Computed properties of Zn4GeSi3N8 (P-4)

The starting structure is that of Ga3AlN4 (P-43m), with Ga replaced by equal parts of Zn and Si and Al replaced by equal parts of Zn and Ge in one ordered arrangement.

The geometry is from r2SCAN (VASP, 520 eV cutoff) under symmetry constraints. Single-point runs followed with the hybrid PBE0@PBE (GPAW). Values from LDA (VASP) follow a separate relaxation.

Computing times, on virtual CPUs of a shared server
Method | k-points | One run
r2SCAN (VASP) | 6×6×3 | not given
r2SCAN (GPAW) | 6×6×3 | 9.2 min on 8 CPUs
LDA (VASP) | 6×6×3 | not given
mBJ (VASP) | 6×6×3 | not given
PBE0@PBE (GPAW) | 4×4×2 | 7.4 min on 4 CPUs
One run is the wall time to compute the 16-atom cell from scratch, at fixed geometry with those k-points, plus any analysis of its bands, orbitals and charges, which differs between methods.

The crystal is tetragonal (P-4). Its primitive cell in POSCAR format:
Zn4GeSi3N8
1.0
0 -3.1618 3.1618
0 3.1618 3.1618
-8.4135 0 0
N Si Zn Ge
8 3 4 1
Direct
0.7948 0.7403 0.3671
0.2052 0.2597 0.3671
0.2489 0.6936 0.1221
0.7511 0.3064 0.1221
0.6936 0.7511 0.8779
0.3064 0.2489 0.8779
0.2597 0.7948 0.6329
0.7403 0.2052 0.6329
0 0.5 0.2449
0.5 0.5 0
0.5 0 0.7551
0 0 0
0.5 0 0.2439
0 0.5 0.7561
0.5 0.5 0.5
0 0 0.5

Property | Method and value
Band gap (eV) | r2SCAN gives 3.39, PBE0@PBE gives 5.13, LDA gives 3.15
Formation energy (eV/atom) | r2SCAN gives −0.837, LDA gives −0.963
Volume per atom (Å³) | r2SCAN gives 10.51, LDA gives 10.26
Harmonic-mean electron mass (m_e) | r2SCAN gives 0.297, LDA gives 0.314
Harmonic-mean hole mass (m_e) | r2SCAN gives 1.31

In r2SCAN the gap is indirect; the conduction edge is mainly N s and Zn s. mBJ in the program VASP disagrees on the harmonic-mean hole mass, giving 1.64 m_e.

At 0 K, the machine-learned potential PET-OMAD-S finds no imaginary vibration in a supercell of 64 atoms.